Relaxed structures: Fe3Co

In Fe3Co, every Co atom was replaced by Mn, Ni or Pt. Each began in the structure of Fe3Co, and the atoms and the lattice relaxed within its symmetry.

Fe3Mn (P4/mmm), spin-polarized, relaxed in PBEsol (VASP):
{"group": "P4/mmm", "cell": {"a": 3.943, "c": 2.759}, "sites": [["Fe", "1c", 0.5, 0.5, 0], ["Fe", "2e", 0, 0.5, 0.5], ["Mn", "1a", 0, 0, 0]]}

Fe3Ni (P4/mmm), spin-polarized, relaxed in PBEsol (VASP):
{"group": "P4/mmm", "cell": {"a": 3.9, "c": 2.908}, "sites": [["Fe", "1c", 0.5, 0.5, 0], ["Fe", "2e", 0, 0.5, 0.5], ["Ni", "1a", 0, 0, 0]]}

Fe3Pt (P4/mmm), held on the lattice of Fe3Co, spin-polarized, relaxed in PBEsol (VASP):
{"group": "P4/mmm", "cell": {"a": 3.967, "c": 2.789}, "sites": [["Fe", "1c", 0.5, 0.5, 0], ["Fe", "2e", 0, 0.5, 0.5], ["Pt", "1a", 0, 0, 0]]}
